Relaxed structures from a DFT study of C on In's site in In2O3 (Ia-3)

They can include metastable forms and reference structures, such as a clean host or a free molecule. Learned potentials proposed many of the starting structures, and made any amorphous part.

A periodic cell (CIn31O48, net moment 1 μB), relaxed in DD-RSH-CAM:
80
Lattice="0 0 -10.1568 0 10.1568 0 10.1568 0 0" pbc="T T T"
In 5.067 0.001 -10.116
In 2.646 7.918 -10.15
O 3.858 1.513 -9.38
O 6.493 3.706 -9.203
O 1.399 6.522 -9.151
O 8.847 8.79 -9.161
O 4.235 8.562 -8.988
O 6.129 6.444 -8.856
O 9.228 1.406 -8.821
O 0.992 3.703 -8.829
O 8.816 6.005 -8.758
O 6.499 0.941 -8.728
O 3.74 4.196 -8.726
O 1.406 9.308 -8.282
In 5.045 2.496 -7.966
In 10.064 7.504 -7.9
In 7.265 5.036 -7.651
In 2.212 5.098 -7.634
In 7.98 10.138 -7.612
In 5.119 7.599 -7.421
In 10.126 2.589 -7.339
C 1.895 9.71 -7.161
O 1.397 0.629 -6.634
O 8.818 4.095 -6.508
O 3.706 6.239 -6.495
O 2.739 9.031 -6.522
O 6.309 9.169 -6.503
O 6.064 3.697 -6.448
O 0.927 6.386 -6.405
O 9.131 8.715 -6.379
O 4.22 1.56 -6.279
O 8.829 1.339 -6.063
O 1.417 3.584 -6.092
O 6.484 6.436 -6.097
In 5.197 0.172 -5.094
In 2.646 2.199 -5.069
In 7.623 2.91 -5.105
In 10.147 5.018 -5.052
In 5.084 5.117 -5.101
In 2.436 7.237 -5.064
In 7.567 7.922 -5.048
In 10.073 10.133 -4.957
O 6.596 1.384 -4.088
O 3.682 3.79 -4.113
O 8.733 6.404 -4.093
O 1.404 8.78 -4.027
O 1.022 1.397 -3.801
O 4.082 6.566 -3.785
O 6.025 8.794 -3.772
O 9.194 3.634 -3.739
O 6.435 4.129 -3.687
O 1.322 6.019 -3.652
O 3.786 0.987 -3.631
O 8.796 9.14 -3.596
In 5.123 2.574 -2.863
In 0.007 7.598 -2.827
In 2.907 5.089 -2.553
In 2.245 0.008 -2.511
In 7.271 0.004 -2.505
In 7.962 5.068 -2.539
In 0.028 2.543 -2.207
In 5.088 7.64 -2.214
O 6.438 6.067 -1.453
O 3.755 9.173 -1.45
O 8.835 0.984 -1.432
O 6.091 1.416 -1.36
O 4.138 3.702 -1.38
O 1.373 4.105 -1.421
O 9.203 6.492 -1.332
O 1.019 8.744 -1.198
O 1.418 1.349 -0.995
O 8.758 3.731 -0.987
O 3.682 6.4 -1.022
O 6.538 8.813 -0.986
In 10.14 0.039 -0.035
In 7.609 2.195 -0.012
In 2.591 2.9 -0.021
In 0.024 5.078 -0.02
In 5.106 5.069 -0.026
In 7.635 7.276 -0.026
